Relaxed structures: Ca4As2BrI

Shear strain was applied to Ca4As2BrI between [11-20] and [1-100]. The strain is the decrease of the right angle between them, in hundredths of a radian. Indices refer to the conventional cell of the ordered crystal (R-3m). Only the atoms relaxed in the strained cells.

Ca4As2BrI (R-3m), relaxed in r2SCAN+SOC (our DFT code):
{"group": "R-3m", "cell": {"a": 4.348, "c": 43.5}, "sites": [["As", "6c", 0, 0, 0.2472], ["Br", "3b", 0, 0, 0.5], ["Ca", "6c", 0, 0, 0.1196], ["Ca", "6c", 0, 0, 0.3861], ["I", "3a", 0, 0, 0]]}

Ca4As2BrI (R-3m), relaxed in LDA (CP2K):
{"group": "R-3m", "cell": {"a": 4.255, "c": 42.466}, "sites": [["As", "6c", 0, 0, 0.2474], ["Br", "3b", 0, 0, 0.5], ["Ca", "6c", 0, 0, 0.1199], ["Ca", "6c", 0, 0, 0.3854], ["I", "3a", 0, 0, 0]]}

Ca4As2BrI (R-3m), +1.5% shear strain between [11-20] and [1-100], relaxed in r2SCAN (our DFT code):
{"group": "P-1", "cell": {"a": 4.32, "b": 4.348, "c": 14.711, "alpha": 81.58, "beta": 81.59, "gamma": 60.65}, "sites": [["As", "2i", 0.2473, 0.2456, 0.2584], ["Br", "1h", 0.5, 0.5, 0.5], ["Ca", "2i", 0.1195, 0.1231, 0.6412], ["Ca", "2i", 0.386, 0.3859, 0.8417], ["I", "1a", 0, 0, 0]]}

Ca4As2BrI (R-3m), +1.5% shear strain between [11-20] and [1-100], relaxed in PBEsol (our DFT code):
{"group": "P-1", "cell": {"a": 4.269, "b": 4.297, "c": 14.498, "alpha": 81.55, "beta": 81.57, "gamma": 60.65}, "sites": [["As", "2i", 0.2473, 0.2457, 0.2583], ["Br", "1h", 0.5, 0.5, 0.5], ["Ca", "2i", 0.1199, 0.1234, 0.6401], ["Ca", "2i", 0.3856, 0.3854, 0.843], ["I", "1a", 0, 0, 0]]}

Ca4As2BrI (R-3m), +1.5% shear strain between [11-20] and [1-100], relaxed in LDA (CP2K):
{"group": "P-1", "cell": {"a": 4.227, "b": 4.255, "c": 14.365, "alpha": 81.56, "beta": 81.58, "gamma": 60.65}, "sites": [["As", "2i", 0.2474, 0.246, 0.2579], ["Br", "1h", 0.5, 0.5, 0.5], ["Ca", "2i", 0.1199, 0.1231, 0.6402], ["Ca", "2i", 0.3853, 0.3851, 0.8437], ["I", "1a", 0, 0, 0]]}

Ca4As2BrI (R-3m), +3% shear strain between [11-20] and [1-100], relaxed in r2SCAN (our DFT code):
{"group": "P-1", "cell": {"a": 4.291, "b": 4.348, "c": 14.708, "alpha": 81.65, "beta": 81.69, "gamma": 61.29}, "sites": [["As", "2i", 0.2475, 0.2439, 0.2584], ["Br", "1h", 0.5, 0.5, 0.5], ["Ca", "2i", 0.1194, 0.1266, 0.6412], ["Ca", "2i", 0.3856, 0.3859, 0.8418], ["I", "1a", 0, 0, 0]]}

Ca4As2BrI (R-3m), +3% shear strain between [11-20] and [1-100], relaxed in PBEsol (our DFT code):
{"group": "P-1", "cell": {"a": 4.241, "b": 4.297, "c": 14.495, "alpha": 81.62, "beta": 81.66, "gamma": 61.29}, "sites": [["As", "2i", 0.2475, 0.2441, 0.2583], ["Br", "1h", 0.5, 0.5, 0.5], ["Ca", "2i", 0.1197, 0.1269, 0.6401], ["Ca", "2i", 0.3853, 0.3851, 0.843], ["I", "1a", 0, 0, 0]]}

Ca4As2BrI (R-3m), +3% shear strain between [11-20] and [1-100], relaxed in LDA (CP2K):
{"group": "P-1", "cell": {"a": 4.2, "b": 4.255, "c": 14.362, "alpha": 81.63, "beta": 81.67, "gamma": 61.29}, "sites": [["As", "2i", 0.2476, 0.2446, 0.2579], ["Br", "1h", 0.5, 0.5, 0.5], ["Ca", "2i", 0.1198, 0.1262, 0.6402], ["Ca", "2i", 0.3851, 0.3848, 0.8437], ["I", "1a", 0, 0, 0]]}

Ca4As2BrI (R-3m), +4.5% shear strain between [11-20] and [1-100], relaxed in r2SCAN (our DFT code):
{"group": "P-1", "cell": {"a": 4.263, "b": 4.349, "c": 14.705, "alpha": 81.72, "beta": 81.78, "gamma": 61.95}, "sites": [["As", "2i", 0.2479, 0.2422, 0.2584], ["Br", "1h", 0.5, 0.5, 0.5], ["Ca", "2i", 0.1191, 0.1301, 0.6413], ["Ca", "2i", 0.3851, 0.3859, 0.8418], ["I", "1a", 0, 0, 0]]}

Ca4As2BrI (R-3m), +4.5% shear strain between [11-20] and [1-100], relaxed in PBEsol (our DFT code):
{"group": "P-1", "cell": {"a": 4.213, "b": 4.298, "c": 14.493, "alpha": 81.7, "beta": 81.76, "gamma": 61.95}, "sites": [["As", "2i", 0.2479, 0.2425, 0.2582], ["Br", "1h", 0.5, 0.5, 0.5], ["Ca", "2i", 0.1195, 0.1304, 0.6402], ["Ca", "2i", 0.3848, 0.385, 0.843], ["I", "1a", 0, 0, 0]]}

Ca4As2BrI (R-3m), +4.5% shear strain between [11-20] and [1-100], relaxed in r2SCAN+SOC (our DFT code):
{"group": "P-1", "cell": {"a": 4.264, "b": 4.349, "c": 14.708, "alpha": 81.72, "beta": 81.78, "gamma": 61.95}, "sites": [["As", "2i", 0.2479, 0.2421, 0.2584], ["Br", "1h", 0.5, 0.5, 0.5], ["Ca", "2i", 0.119, 0.1302, 0.6412], ["Ca", "2i", 0.3851, 0.386, 0.8418], ["I", "1a", 0, 0, 0]]}

Ca4As2BrI (R-3m), +4.5% shear strain between [11-20] and [1-100], relaxed in LDA (CP2K):
{"group": "P-1", "cell": {"a": 4.172, "b": 4.256, "c": 14.359, "alpha": 81.7, "beta": 81.76, "gamma": 61.95}, "sites": [["As", "2i", 0.2479, 0.2432, 0.2579], ["Br", "1h", 0.5, 0.5, 0.5], ["Ca", "2i", 0.1196, 0.1293, 0.6402], ["Ca", "2i", 0.3846, 0.3845, 0.8437], ["I", "1a", 0, 0, 0]]}
